Relaxed structures: NbRu3Si2

In NbRu3Si2, one Nb atom in 4 was replaced by Mo, Ta or W. All runs used one cell of 24 atoms, in which the atoms and the lattice relaxed.

NbRu3Si2 (P4/mmm), relaxed in r2SCAN+D3(BJ):
{"group": "P4/mmm", "cell": {"a": 2.903, "c": 9.442}, "sites": [["Nb", "1a", 0, 0, 0], ["Ru", "1d", 0.5, 0.5, 0.5], ["Ru", "2h", 0.5, 0.5, 0.1978], ["Si", "2g", 0, 0, 0.3417]]}

NbRu3Si2 (P4/mmm), relaxed in HSE12s:
{"group": "P4/mmm", "cell": {"a": 2.894, "c": 9.408}, "sites": [["Nb", "1a", 0, 0, 0], ["Ru", "1d", 0.5, 0.5, 0.5], ["Ru", "2h", 0.5, 0.5, 0.1984], ["Si", "2g", 0, 0, 0.3413]]}

Mo substituting for Nb in NbRu3Si2 (P4/mmm), 1 in 4, relaxed in r2SCAN:
{"group": "I4/mmm", "cell": {"a": 5.796, "c": 19.073}, "sites": [["Mo", "2a", 0, 0, 0], ["Nb", "2b", 0, 0, 0.5], ["Nb", "4c", 0, 0.5, 0], ["Ru", "8f", 0.25, 0.25, 0.25], ["Ru", "16m", 0.2485, 0.2485, 0.0993], ["Si", "4e", 0, 0, 0.1716], ["Si", "4e", 0, 0, 0.3294], ["Si", "8g", 0, 0.5, 0.1709]]}

Mo substituting for Nb in NbRu3Si2 (P4/mmm), 1 in 4, relaxed in PBEsol:
{"group": "I4/mmm", "cell": {"a": 5.783, "c": 18.982}, "sites": [["Mo", "2a", 0, 0, 0], ["Nb", "2b", 0, 0, 0.5], ["Nb", "4c", 0, 0.5, 0], ["Ru", "8f", 0.25, 0.25, 0.25], ["Ru", "16m", 0.2485, 0.2485, 0.0985], ["Si", "4e", 0, 0, 0.1714], ["Si", "4e", 0, 0, 0.3296], ["Si", "8g", 0, 0.5, 0.1707]]}

Mo substituting for Nb in NbRu3Si2 (P4/mmm), 1 in 4, relaxed in r2SCAN+D3(BJ):
{"group": "I4/mmm", "cell": {"a": 5.775, "c": 18.956}, "sites": [["Mo", "2a", 0, 0, 0], ["Nb", "2b", 0, 0, 0.5], ["Nb", "4c", 0, 0.5, 0], ["Ru", "8f", 0.25, 0.25, 0.25], ["Ru", "16m", 0.2486, 0.2486, 0.099], ["Si", "4e", 0, 0, 0.1716], ["Si", "4e", 0, 0, 0.3294], ["Si", "8g", 0, 0.5, 0.1709]]}

Mo substituting for Nb in NbRu3Si2 (P4/mmm), 1 in 4, relaxed in HSE06:
{"group": "I4/mmm", "cell": {"a": 5.769, "c": 18.973}, "sites": [["Mo", "2a", 0, 0, 0], ["Nb", "2b", 0, 0, 0.5], ["Nb", "4c", 0, 0.5, 0], ["Ru", "8f", 0.25, 0.25, 0.25], ["Ru", "16m", 0.2486, 0.2486, 0.0995], ["Si", "4e", 0, 0, 0.1714], ["Si", "4e", 0, 0, 0.3296], ["Si", "8g", 0, 0.5, 0.1707]]}

Mo substituting for Nb in NbRu3Si2 (P4/mmm), 1 in 4, relaxed in HSE12s:
{"group": "I4/mmm", "cell": {"a": 5.751, "c": 18.916}, "sites": [["Mo", "2a", 0, 0, 0], ["Nb", "2b", 0, 0, 0.5], ["Nb", "4c", 0, 0.5, 0], ["Ru", "8f", 0.25, 0.25, 0.25], ["Ru", "16m", 0.2486, 0.2486, 0.0996], ["Si", "4e", 0, 0, 0.1714], ["Si", "4e", 0, 0, 0.3295], ["Si", "8g", 0, 0.5, 0.1708]]}

Ta substituting for Nb in NbRu3Si2 (P4/mmm), 1 in 4, relaxed in r2SCAN:
{"group": "I4/mmm", "cell": {"a": 5.827, "c": 18.993}, "sites": [["Nb", "2b", 0, 0, 0.5], ["Nb", "4c", 0, 0.5, 0], ["Ru", "8f", 0.25, 0.25, 0.25], ["Ru", "16m", 0.2495, 0.2495, 0.0991], ["Si", "4e", 0, 0, 0.1711], ["Si", "4e", 0, 0, 0.3293], ["Si", "8g", 0, 0.5, 0.1708], ["Ta", "2a", 0, 0, 0]]}

Ta substituting for Nb in NbRu3Si2 (P4/mmm), 1 in 4, relaxed in PBEsol:
{"group": "I4/mmm", "cell": {"a": 5.816, "c": 18.902}, "sites": [["Nb", "2b", 0, 0, 0.5], ["Nb", "4c", 0, 0.5, 0], ["Ru", "8f", 0.25, 0.25, 0.25], ["Ru", "16m", 0.2496, 0.2496, 0.0984], ["Si", "4e", 0, 0, 0.1709], ["Si", "4e", 0, 0, 0.3295], ["Si", "8g", 0, 0.5, 0.1706], ["Ta", "2a", 0, 0, 0]]}

Ta substituting for Nb in NbRu3Si2 (P4/mmm), 1 in 4, relaxed in r2SCAN+D3(BJ):
{"group": "I4/mmm", "cell": {"a": 5.807, "c": 18.874}, "sites": [["Nb", "2b", 0, 0, 0.5], ["Nb", "4c", 0, 0.5, 0], ["Ru", "8f", 0.25, 0.25, 0.25], ["Ru", "16m", 0.2496, 0.2496, 0.0988], ["Si", "4e", 0, 0, 0.171], ["Si", "4e", 0, 0, 0.3293], ["Si", "8g", 0, 0.5, 0.1708], ["Ta", "2a", 0, 0, 0]]}

Ta substituting for Nb in NbRu3Si2 (P4/mmm), 1 in 4, relaxed in HSE06:
{"group": "I4/mmm", "cell": {"a": 5.806, "c": 18.881}, "sites": [["Nb", "2b", 0, 0, 0.5], ["Nb", "4c", 0, 0.5, 0], ["Ru", "8f", 0.25, 0.25, 0.25], ["Ru", "16m", 0.2496, 0.2496, 0.0991], ["Si", "4e", 0, 0, 0.1709], ["Si", "4e", 0, 0, 0.3295], ["Si", "8g", 0, 0.5, 0.1706], ["Ta", "2a", 0, 0, 0]]}

Ta substituting for Nb in NbRu3Si2 (P4/mmm), 1 in 4, relaxed in HSE12s:
{"group": "I4/mmm", "cell": {"a": 5.789, "c": 18.825}, "sites": [["Nb", "2b", 0, 0, 0.5], ["Nb", "4c", 0, 0.5, 0], ["Ru", "8f", 0.25, 0.25, 0.25], ["Ru", "16m", 0.2496, 0.2496, 0.0992], ["Si", "4e", 0, 0, 0.1709], ["Si", "4e", 0, 0, 0.3294], ["Si", "8g", 0, 0.5, 0.1706], ["Ta", "2a", 0, 0, 0]]}

W substituting for Nb in NbRu3Si2 (P4/mmm), 1 in 4, relaxed in r2SCAN:
{"group": "I4/mmm", "cell": {"a": 5.794, "c": 19.087}, "sites": [["Nb", "2b", 0, 0, 0.5], ["Nb", "4c", 0, 0.5, 0], ["Ru", "8f", 0.25, 0.25, 0.25], ["Ru", "16m", 0.2483, 0.2483, 0.0993], ["Si", "4e", 0, 0, 0.1719], ["Si", "4e", 0, 0, 0.3294], ["Si", "8g", 0, 0.5, 0.1709], ["W", "2a", 0, 0, 0]]}

W substituting for Nb in NbRu3Si2 (P4/mmm), 1 in 4, relaxed in PBEsol:
{"group": "I4/mmm", "cell": {"a": 5.781, "c": 19.008}, "sites": [["Nb", "2b", 0, 0, 0.5], ["Nb", "4c", 0, 0.5, 0], ["Ru", "8f", 0.25, 0.25, 0.25], ["Ru", "16m", 0.2483, 0.2483, 0.0986], ["Si", "4e", 0, 0, 0.1717], ["Si", "4e", 0, 0, 0.3296], ["Si", "8g", 0, 0.5, 0.1707], ["W", "2a", 0, 0, 0]]}

W substituting for Nb in NbRu3Si2 (P4/mmm), 1 in 4, relaxed in r2SCAN+D3(BJ):
{"group": "I4/mmm", "cell": {"a": 5.773, "c": 18.975}, "sites": [["Nb", "2b", 0, 0, 0.5], ["Nb", "4c", 0, 0.5, 0], ["Ru", "8f", 0.25, 0.25, 0.25], ["Ru", "16m", 0.2483, 0.2483, 0.0991], ["Si", "4e", 0, 0, 0.1718], ["Si", "4e", 0, 0, 0.3293], ["Si", "8g", 0, 0.5, 0.1709], ["W", "2a", 0, 0, 0]]}

W substituting for Nb in NbRu3Si2 (P4/mmm), 1 in 4, relaxed in HSE06:
{"group": "I4/mmm", "cell": {"a": 5.768, "c": 18.993}, "sites": [["Nb", "2b", 0, 0, 0.5], ["Nb", "4c", 0, 0.5, 0], ["Ru", "8f", 0.25, 0.25, 0.25], ["Ru", "16m", 0.2483, 0.2483, 0.0995], ["Si", "4e", 0, 0, 0.1717], ["Si", "4e", 0, 0, 0.3295], ["Si", "8g", 0, 0.5, 0.1707], ["W", "2a", 0, 0, 0]]}

W substituting for Nb in NbRu3Si2 (P4/mmm), 1 in 4, relaxed in HSE12s:
{"group": "I4/mmm", "cell": {"a": 5.751, "c": 18.937}, "sites": [["Nb", "2b", 0, 0, 0.5], ["Nb", "4c", 0, 0.5, 0], ["Ru", "8f", 0.25, 0.25, 0.25], ["Ru", "16m", 0.2483, 0.2483, 0.0996], ["Si", "4e", 0, 0, 0.1717], ["Si", "4e", 0, 0, 0.3295], ["Si", "8g", 0, 0.5, 0.1708], ["W", "2a", 0, 0, 0]]}
